Relaxed structures: LaB6

In LaB6, one La atom in 4 was replaced by Ca, Sr or Zr. All runs used one cell of 28 atoms, in which the atoms and the lattice relaxed.

Ca substituting for La in LaB6 (Pm-3m), 1 in 4, relaxed in r2SCAN (VASP):
{"group": "Im-3m", "cell": {"a": 8.297}, "sites": [["B", "48k", 0.1002, 0.25, 0.25], ["Ca", "2a", 0, 0, 0], ["La", "6b", 0, 0, 0.5]]}

Ca substituting for La in LaB6 (Pm-3m), 1 in 4, relaxed in PBEsol (VASP):
{"group": "Im-3m", "cell": {"a": 8.259}, "sites": [["B", "48k", 0.1, 0.2501, 0.2501], ["Ca", "2a", 0, 0, 0], ["La", "6b", 0, 0, 0.5]]}

Sr substituting for La in LaB6 (Pm-3m), 1 in 4, relaxed in r2SCAN (VASP):
{"group": "Im-3m", "cell": {"a": 8.317}, "sites": [["B", "48k", 0.1003, 0.2502, 0.2502], ["La", "6b", 0, 0, 0.5], ["Sr", "2a", 0, 0, 0]]}

Sr substituting for La in LaB6 (Pm-3m), 1 in 4, relaxed in PBEsol (VASP):
{"group": "Im-3m", "cell": {"a": 8.279}, "sites": [["B", "48k", 0.1001, 0.2503, 0.2503], ["La", "6b", 0, 0, 0.5], ["Sr", "2a", 0, 0, 0]]}
